Computed properties of NbPdGa (I4mm)

The starting structure is a calculated one from the Alexandria database (agm001836334).

r2SCAN: meta-GGA DFT (our DFT code), gave the structure
HSE06: hybrid DFT (our DFT code), at the r2SCAN geometry
PBEsol: plane-wave DFT (our DFT code), relaxed for itself
PET-MAD-S 1.6: machine-learned potential, relaxed for itself

Computing times, on virtual CPUs of a shared AMD EPYC server
Method | k-points | One run
r2SCAN (our DFT code) | 12×12×12 | 43 s on 1 CPU
r2SCAN (VASP) | 12×12×12 | not given
PBEsol (our DFT code) | 12×12×12 | 31 s on 1 CPU
r2SCAN (our DFT code, second run) | 12×12×12 | 31 s on 1 CPU
TM (VASP) | 12×12×12 | not given
HSE06 (our DFT code) | 11×11×11 | 68 s on 6 CPUs
HISS (our DFT code) | 11×11×11 | 48 s on 6 CPUs
PET-MAD-S 1.6 | n/a | under 1 s on 1 CPU
One run is the wall time to compute the 3-atom cell from scratch, at fixed geometry with those k-points, plus any analysis of its bands, orbitals and charges, which differs between methods.

The Fermi velocity is from interpolated bands, which at times puts it 10 to 20% too low. HSE06 tends to make a metal's bands too wide and its moments too large, so a GGA is often nearer to measurement. The density of states is a broadened average over interpolated bands, and can be 20% or more from the value at the Fermi level itself.

The crystal is tetragonal (I4mm). Its primitive cell in extended XYZ format, in Å:
3
Lattice="0 -2.9069 0 -2.9069 0 0 1.4535 -1.4535 -5.5036" pbc="T T T"
Ga 0 -2.907 -3.627
Nb -1.453 -1.453 -5.502
Pd -1.453 -1.453 -2.015

Property | r2SCAN | HSE06 | PBEsol | PET-MAD-S 1.6
Formation energy (eV/atom) | −0.479 | n/a | −0.487 | −0.441
Volume per atom (Å³) | 15.50 | n/a | 15.22 | 15.50
Bulk modulus (GPa) | n/a | n/a | 187 | 170
Density of states at E_F (states/eV per atom) | 0.38 | 0.32 | 0.39 | n/a
Shear modulus (GPa) | n/a | n/a | 77 | 66
Debye temperature from elasticity (K) | n/a | n/a | 377 | 351
Highest phonon at Γ (cm⁻¹) | n/a | n/a | 245 | 245
Mean Fermi velocity (10⁵ m/s) | 5.2 | 6.0 | 5.0 | n/a

It has no band gap in r2SCAN, and the states at the Fermi level are mainly Nb d and Pd d. It has none in HSE06 or HISS either.

At 0 K, PBEsol finds no imaginary vibration at the zone centre.